Relaxed structures: Mn3Fe5

In Mn3Fe5, a fraction x of the Fe atoms was replaced by Co. Every composition used one cell of 8 atoms with 5 of these sites, and the atoms and the lattice relaxed.

Mn3Co5 (Pmm2), spin-polarized, relaxed in PBEsol (doubtful):
{"group": "Pmm2", "cell": {"a": 2.443, "b": 3.905, "c": 8.526}, "sites": [["Co", "1a", 0, 0, 0.4984], ["Co", "1b", 0, 0.5, 0.6648], ["Co", "1c", 0.5, 0, 0.7501], ["Co", "1d", 0.5, 0.5, 0.4158], ["Co", "1d", 0.5, 0.5, 0.918], ["Mn", "1a", 0, 0, 0.0006], ["Mn", "1b", 0, 0.5, 0.1614], ["Mn", "1c", 0.5, 0, 0.2509]]}
